TaWMoAs3 (R3)

This crystal was built from TaWMoP3 (R3; itself made from MoP by substitution) by replacing P by As.

We optimised the atoms and lattice with plane-wave r2SCAN in our DFT code, keeping the symmetry. For comparison we relaxed it with PBEsol (our DFT code).

Computing times, on virtual CPUs of a shared AMD EPYC server
Method | k-points | One run
r2SCAN (our DFT code) | 9×9×9 | 2.1 min on 1 CPU
PBEsol (our DFT code) | 9×9×9 | 72 s on 1 CPU
MS-PBEl (VASP) | 9×9×9 | not given
LAK (VASP) | 9×9×9 | not given
HSE06 (our DFT code) | 7×7×7 | 3.6 min on 4 CPUs
PBEsol+DMFT (w2dynamics) | 8×8×8 | not given
One run is the wall time to compute the 6-atom cell from scratch, at fixed geometry with those k-points, plus any analysis of its bands, orbitals and charges, which differs between methods. DMFT's k-points and times are for primitive cells, which can have fewer atoms, and one run covers its bands and all the iterations of its loop.

The plasma energy is the unscreened one, from the bands' slopes on the Fermi surface, which was sampled on a fine grid of its own, and not on the k-mesh. It is not the plasmon's energy, which is shifted by transitions between bands. Among metals that have been measured, Drude fits to optical data mostly come within 10% of such values for simple and noble metals. They are up to about 40% lower for transition metals and their compounds, and lower still for strongly correlated ones. The mean over directions is a root mean square. Spin-orbit coupling can matter with Ta and W: in tests on metals with 5d elements, it lowered the plasma energy by 5% typically and 17% at most. The resistivity is only the part that phonons cause in a perfect, ordered crystal, by the Boltzmann equation with harmonic phonons and no thermal expansion. In tests, half of 74 compounds measured 1.1 to 2 times r2SCAN's value, or 1.2 to 2.1 times PBEsol's, in part from their defects. A quarter measured more, carbides often several times as much, and a few about a third less than was computed. Spin-orbit coupling is left out, and can matter with Ta or W: in tests with Ta, W, Re, Ir and Pt, leaving it out put the resistivity 4 to 36% low. The mean over directions is the inverse of the mean conductivity, and is near a polycrystal's value.

{"space_group": "R3 (No. 146, hexagonal axes)", "abc_angstrom": [5.835, 5.835, 10.107], "angles": [90, 90, 120], "sites": [["As", "9b", 0.3308, 0.3307, 0.1666], ["Mo", "3a", 0, 0, 0.9995], ["Ta", "3a", 0, 0, 0.6668], ["W", "3a", 0, 0, 0.3338]]}

Property | Method and value
Formation energy (eV/atom) | r2SCAN gives −0.255, PBEsol gives −0.267
Volume per atom (Å³) | r2SCAN gives 16.55, PBEsol gives 16.23
Resistivity from phonons at 300 K (mean over directions), in μΩ cm | r2SCAN gives 22.1, PBEsol gives 19.8
Drude plasma energy (mean over directions), in eV | r2SCAN gives 4.38, PBEsol gives 4.48

It has no band gap in r2SCAN, and the states at the Fermi level are mainly Mo d, W d and Ta d. It has none in HSE06 either. Dynamical mean-field theory (PBEsol+DMFT in w2dynamics; U = 3.7 eV and J = 0.53 eV on Mo d; a static U of 2 eV on As p) describes the paramagnet at 600 K. Such results depend on U and J, and some true Mott insulators stay metals. The paramagnet is a Fermi liquid. It has a mass enhancement of 1.1 and no large unscreened d moment.

At 0 K, r2SCAN finds no imaginary vibration in a supercell of 162 atoms.